Relaxed structures: CdC2O4

In CdC2O4, one C atom in 8 was replaced by B or Si. All runs used one cell of 28 atoms, in which the atoms and the lattice relaxed.

CdC2O4 (P21/c), relaxed in HSE06:
{"group": "P2_1/c", "cell": {"a": 5.83, "b": 5.401, "c": 6.493, "beta": 122.82}, "sites": [["C", "4e", 0.4527, 0.6139, 0.4127], ["Cd", "2a", 0, 0, 0], ["O", "4e", 0.2112, 0.6863, 0.32], ["O", "4e", 0.3797, 0.211, 0.1242]]}

CdC2O4 (P21/c), relaxed in PBEsol:
{"group": "P2_1/c", "cell": {"a": 5.812, "b": 5.344, "c": 6.375, "beta": 122.64}, "sites": [["C", "4e", 0.4533, 0.6162, 0.4127], ["Cd", "2a", 0, 0, 0], ["O", "4e", 0.209, 0.6895, 0.3179], ["O", "4e", 0.3776, 0.2186, 0.1242]]}

CdC2O4 (P21/c), relaxed in r2SCAN:
{"group": "P2_1/c", "cell": {"a": 5.832, "b": 5.293, "c": 6.359, "beta": 122.81}, "sites": [["C", "4e", 0.4553, 0.121, 0.5382], ["Cd", "2a", 0, 0, 0], ["O", "4e", 0.2122, 0.1944, 0.3907], ["O", "4e", 0.3739, 0.7287, 0.7626]]}

CdC2O4 (P21/c), relaxed in r2SCAN+D4:
{"group": "P2_1/c", "cell": {"a": 5.796, "b": 5.245, "c": 6.302, "beta": 122.33}, "sites": [["C", "4e", 0.456, 0.1232, 0.5376], ["Cd", "2a", 0, 0, 0], ["O", "4e", 0.2125, 0.1963, 0.3906], ["O", "4e", 0.3725, 0.7341, 0.7649]]}

B substituting for C in CdC2O4 (P21/c), 1 in 8, spin-polarized, relaxed in HSE06:
28
Lattice="-3.6262 0.0535 5.3819 2.3144 5.3967 5.3355 -2.4578 5.4495 -5.3236" pbc="T T T"
O -2.577 4.439 -3.251
C -1.685 4.837 -2.463
O -1.448 4.333 -1.354
O -2.948 6.94 -1.311
C -2.558 7.359 -0.235
C -3.501 3.4 0.275
O -1.728 1.792 0.607
O -1.688 7.036 0.561
O -3.236 3.922 1.371
O -4.722 6.643 1.382
O -0.17 4.354 2.091
C -4.457 6.112 2.473
Cd -1.897 2.785 2.719
Cd -1.946 8.207 2.746
C 0.699 4.768 2.898
O -3.56 6.497 3.265
O 0.923 4.274 4.015
O -0.584 7.045 4.066
O -2.081 3.75 4.726
O -2.094 9.184 4.835
C -0.323 7.572 5.161
Cd -3.575 5.362 5.327
Cd 2.232 5.445 5.363
B -1.177 3.524 5.635
O -0.689 3.93 6.747
O -2.317 6.543 6.723
C -2.077 6.047 7.835
O -1.207 6.47 8.639

B substituting for C in CdC2O4 (P21/c), 1 in 8, spin-polarized, relaxed in PBEsol:
28
Lattice="-3.5197 0.0364 5.2993 2.3634 5.3285 5.3154 -2.4505 5.3527 -5.3018" pbc="T T T"
O -2.568 4.349 -3.242
C -1.664 4.75 -2.45
O -1.425 4.231 -1.336
O -2.873 6.802 -1.324
C -2.501 7.265 -0.243
C -3.44 3.345 0.239
O -1.666 1.734 0.581
O -1.607 6.93 0.552
O -3.167 3.889 1.335
O -4.603 6.557 1.307
O -0.142 4.274 2.075
C -4.335 6.01 2.403
Cd -1.836 2.731 2.678
Cd -1.853 8.076 2.702
C 0.744 4.683 2.884
O -3.428 6.395 3.201
O 0.974 4.171 4.005
O -0.484 6.903 4.009
O -2.001 3.678 4.67
O -1.999 9.06 4.777
C -0.222 7.445 5.108
Cd -3.458 5.281 5.256
Cd 2.288 5.367 5.339
B -1.061 3.422 5.562
O -2.185 6.472 6.631
O -0.605 3.902 6.683
C -1.93 5.948 7.74
O -1.043 6.366 8.546

B substituting for C in CdC2O4 (P21/c), 1 in 8, spin-polarized, relaxed in r2SCAN:
28
Lattice="-3.4912 0.0377 5.3144 2.3624 5.2772 5.3443 -2.4711 5.3224 -5.3423" pbc="T T T"
O -2.544 4.272 -3.278
C -1.651 4.681 -2.484
O -1.375 4.144 -1.395
O -2.948 6.689 -1.3
C -2.536 7.16 -0.248
C -3.41 3.35 0.21
O -1.68 1.704 0.572
O -1.649 6.834 0.55
O -3.097 3.917 1.277
O -4.659 6.557 1.343
O -0.119 4.219 2.07
C -4.353 5.992 2.411
Cd -1.826 2.709 2.678
Cd -1.861 8.013 2.696
C 0.764 4.62 2.879
O -3.455 6.385 3.211
O 1.035 4.071 3.967
O -0.537 6.794 4.061
O -1.953 3.701 4.672
O -1.972 9.01 4.782
C -0.237 7.36 5.132
Cd -3.452 5.268 5.273
Cd 2.273 5.296 5.376
B -1.031 3.476 5.571
O -0.511 3.929 6.658
O -2.218 6.481 6.706
C -1.931 5.931 7.788
O -1.047 6.339 8.595

B substituting for C in CdC2O4 (P21/c), 1 in 8, spin-polarized, relaxed in r2SCAN+D4:
28
Lattice="-3.4519 0.0393 5.2796 2.368 5.2204 5.3327 -2.4879 5.2739 -5.335" pbc="T T T"
O -2.537 4.206 -3.287
C -1.646 4.616 -2.492
O -1.355 4.066 -1.413
O -2.965 6.587 -1.304
C -2.542 7.067 -0.261
C -3.389 3.333 0.188
O -1.657 6.748 0.541
O -1.673 1.68 0.561
O -3.06 3.912 1.243
O -4.653 6.522 1.327
O -0.113 4.165 2.058
C -4.334 5.944 2.383
Cd -1.812 2.684 2.659
Cd -1.847 7.931 2.672
C 0.771 4.562 2.869
O -3.437 6.336 3.185
O 1.054 3.999 3.945
O -0.54 6.695 4.05
O -1.92 3.688 4.648
O -1.948 8.932 4.751
C -0.227 7.274 5.11
Cd -3.434 5.228 5.241
Cd 2.276 5.235 5.366
B -0.999 3.48 5.548
O -0.458 3.93 6.625
O -2.205 6.449 6.684
C -1.904 5.887 7.755
O -1.019 6.292 8.563

Si substituting for C in CdC2O4 (P21/c), 1 in 8, relaxed in HSE06:
28
Lattice="-3.671 0.1224 5.4697 2.3852 5.4492 5.5199 -2.4427 5.2695 -5.3135" pbc="T T T"
O -2.538 4.519 -3.339
C -1.618 4.841 -2.53
O -1.398 4.265 -1.469
O -2.692 6.851 -1.403
C -2.494 7.133 -0.186
C -3.498 3.431 0.408
O -1.502 6.756 0.49
O -1.711 1.839 0.702
O -3.258 3.902 1.532
O -4.689 6.776 1.472
O -0.198 4.367 2.258
C -4.367 6.148 2.57
Cd -1.885 2.778 2.902
Cd -1.704 8.395 3.037
C 0.661 4.802 3.066
O -3.422 6.421 3.284
O 0.789 4.414 4.238
O -0.484 7.165 4.343
O -2.414 3.469 4.991
O -1.985 9.312 5.138
Cd -3.614 5.292 5.509
Cd 2.162 5.622 5.473
C -0.242 7.672 5.453
Si -1.375 2.875 6.041
O -2.232 6.478 6.873
O -0.823 3.806 7.179
C -2.061 6.051 8.02
O -1.193 6.484 8.832

Si substituting for C in CdC2O4 (P21/c), 1 in 8, relaxed in PBEsol:
28
Lattice="-3.6095 0.0918 5.3437 2.4144 5.3433 5.4111 -2.4822 5.2373 -5.273" pbc="T T T"
O -2.565 4.427 -3.318
C -1.648 4.767 -2.497
O -1.425 4.187 -1.425
O -2.66 6.764 -1.436
C -2.482 7.092 -0.221
C -3.485 3.382 0.323
O -1.484 6.756 0.495
O -1.688 1.785 0.638
O -3.232 3.889 1.442
O -4.699 6.699 1.383
O -0.202 4.306 2.187
C -4.355 6.055 2.476
Cd -1.845 2.722 2.786
Cd -1.685 8.165 2.835
C 0.684 4.722 2.998
O -3.382 6.334 3.178
O 0.816 4.302 4.169
O -0.444 6.98 4.159
O -2.386 3.426 4.844
O -1.965 9.141 4.94
C -0.201 7.51 5.272
Cd -3.568 5.237 5.353
Cd 2.271 5.454 5.354
Si -1.351 2.857 5.923
O -2.173 6.41 6.685
O -0.815 3.788 7.086
C -1.979 5.943 7.827
O -1.085 6.368 8.63

Si substituting for C in CdC2O4 (P21/c), 1 in 8, relaxed in r2SCAN:
28
Lattice="-3.5938 0.0879 5.3601 2.4211 5.2857 5.4364 -2.497 5.1966 -5.3096" pbc="T T T"
O -2.55 4.369 -3.355
C -1.637 4.702 -2.534
O -1.393 4.107 -1.481
O -2.701 6.666 -1.415
C -2.516 7.018 -0.214
C -3.464 3.37 0.287
O -1.505 6.698 0.494
O -1.694 1.752 0.628
O -3.185 3.901 1.383
O -4.713 6.667 1.399
O -0.198 4.262 2.207
C -4.353 6.01 2.475
Cd -1.849 2.698 2.793
Cd -1.658 8.052 2.804
C 0.691 4.669 3.012
O -3.388 6.292 3.177
O 0.858 4.221 4.161
O -0.473 6.855 4.201
O -2.368 3.404 4.876
O -1.938 9.059 4.93
C -0.199 7.409 5.288
Cd -3.572 5.197 5.372
Cd 2.305 5.378 5.367
Si -1.35 2.843 5.961
O -2.214 6.405 6.747
O -0.777 3.767 7.097
C -1.989 5.919 7.869
O -1.088 6.335 8.663

Si substituting for C in CdC2O4 (P21/c), 1 in 8, relaxed in r2SCAN+D4:
28
Lattice="-3.5544 0.0859 5.3211 2.4269 5.2273 5.4175 -2.5125 5.1537 -5.3007" pbc="T T T"
O -2.549 4.308 -3.354
C -1.637 4.641 -2.533
O -1.381 4.037 -1.489
O -2.707 6.577 -1.415
C -2.515 6.953 -0.224
C -3.444 3.347 0.255
O -1.5 6.647 0.487
O -1.688 1.721 0.611
O -3.149 3.898 1.337
O -4.706 6.624 1.381
O -0.194 4.216 2.193
C -4.333 5.959 2.446
Cd -1.834 2.673 2.762
Cd -1.642 7.947 2.758
C 0.696 4.617 3.001
O -3.366 6.242 3.146
O 0.873 4.151 4.141
O -0.481 6.745 4.179
O -2.333 3.387 4.838
O -1.917 8.968 4.88
Cd -3.537 5.161 5.327
Cd 2.322 5.302 5.347
C -0.191 7.315 5.253
Si -1.322 2.835 5.93
O -2.201 6.381 6.72
O -0.74 3.759 7.059
C -1.96 5.877 7.83
O -1.056 6.287 8.623
